Relaxed structures: GaAl3O6

In GaAl3O6, every Ga atom was replaced by Sc, Y, In or Bi. Each began in the structure of GaAl3O6, and the atoms and the lattice relaxed within its symmetry.

ScAl3O6 (Cm), relaxed in PBE (VASP):
{"group": "Cm", "cell": {"a": 10.928, "b": 2.96, "c": 6.385, "beta": 105.91}, "sites": [["Al", "2a", 0.1536, 0.5, 0.3295], ["Al", "2a", 0.3443, 0, 0.6521], ["Al", "2a", 0.376, 0.5, 0.1807], ["O", "2a", 0.0096, 0.5, 0.7848], ["O", "2a", 0.1634, 0, 0.523], ["O", "2a", 0.2013, 0, 0.1561], ["O", "2a", 0.3011, 0.5, 0.8677], ["O", "2a", 0.3425, 0.5, 0.4619], ["O", "2a", 0.4771, 0, 0.2177], ["Sc", "2a", 0.1311, 0, 0.8265]]}

ScAl3O6 (Cm), held on the lattice of GaAl3O6, relaxed in PBE (VASP):
{"group": "Cm", "cell": {"a": 12.049, "b": 2.966, "c": 5.73, "beta": 104.14}, "sites": [["Al", "2a", 0.1633, 0.5, 0.3194], ["Al", "2a", 0.3374, 0, 0.6789], ["Al", "2a", 0.4093, 0.5, 0.2022], ["O", "2a", 0.17, 0, 0.1294], ["O", "2a", 0.1795, 0, 0.5491], ["O", "2a", 0.3302, 0.5, 0.434], ["O", "2a", 0.3305, 0.5, 0.892], ["O", "2a", 0.4905, 0, 0.7442], ["O", "2a", 0.4964, 0, 0.2536], ["Sc", "2a", 0.0929, 0, 0.7972]]}
